Crystal record: Ta4InGeN2 (P-6m2)

This crystal was built from V4InGeN2 (P-6m2) by replacing V by Ta.

How was it computed?
Structure relaxed by r2SCAN in our DFT code. Relaxed separately: PBEsol (our DFT code).

Computing times, on virtual CPUs of a shared AMD EPYC server
Method | k-points | One run
r2SCAN (our DFT code) | 14×14×3 | 69 s on 1 CPU
PBEsol (our DFT code) | 14×14×3 | 41 s on 1 CPU
MS-B86bl (VASP) | 14×14×3 | not given
TPSS (VASP) | 14×14×3 | not given
HSE06 (our DFT code) | 11×11×3 | 40 s on 6 CPUs
HISS (our DFT code) | 11×11×3 | 42 s on 6 CPUs
One run is the wall time to compute the 8-atom cell from scratch, at fixed geometry with those k-points, plus any analysis of its bands, orbitals and charges, which differs between methods.

The resistivity is only the part that phonons cause in a perfect, ordered crystal, by the Boltzmann equation with harmonic phonons and no thermal expansion. In tests, half of 74 compounds measured 1.1 to 2 times r2SCAN's value, or 1.2 to 2.1 times PBEsol's, in part from their defects. A quarter measured more, carbides often several times as much, and a few about a third less than was computed. Spin-orbit coupling is left out, and can matter with Ta: in tests with Ta, W, Re, Ir and Pt, leaving it out put the resistivity 4 to 36% low. With a mean free path under about 3 nm a real metal's resistivity begins to saturate. That is left out, and may be why PBEsol puts titanium's and vanadium's about 25% high. Vanadium's is 60% high in r2SCAN, which makes its coupling too strong. The mean over directions is the inverse of the mean conductivity, and is near a polycrystal's value.

Where are the atoms?
data_Ta4InGeN2
_symmetry_space_group_name_H-M 'P-6m2'
_symmetry_Int_Tables_number 187
_cell_length_a 3.207
_cell_length_b 3.207
_cell_length_c 13.146
_cell_angle_alpha 90
_cell_angle_beta 90
_cell_angle_gamma 120
loop_
_atom_site_label
_atom_site_fract_x
_atom_site_fract_y
_atom_site_fract_z
N1 0.3333 0.6667 0.2658
Ta1 0.6667 0.3333 0.3523
Ta2 0 0 0.1801
Ge1 0 0 0.5
In1 0.6667 0.3333 0

What is known of its stability?
At 0 K, r2SCAN finds no imaginary vibration in a supercell of 400 atoms.

What does the calculation predict?
Property | r2SCAN | PBEsol
Formation energy (eV/atom) | −0.534 | −0.605
Volume per atom (Å³) | 14.64 | 14.41
Resistivity from phonons at 300 K (mean over directions), in μΩ cm | 68.2 | 33.4
Bulk modulus (GPa) | n/a | 206

It has no band gap in r2SCAN, and the states at the Fermi level are mainly Ta d. It has none in HSE06 or HISS either.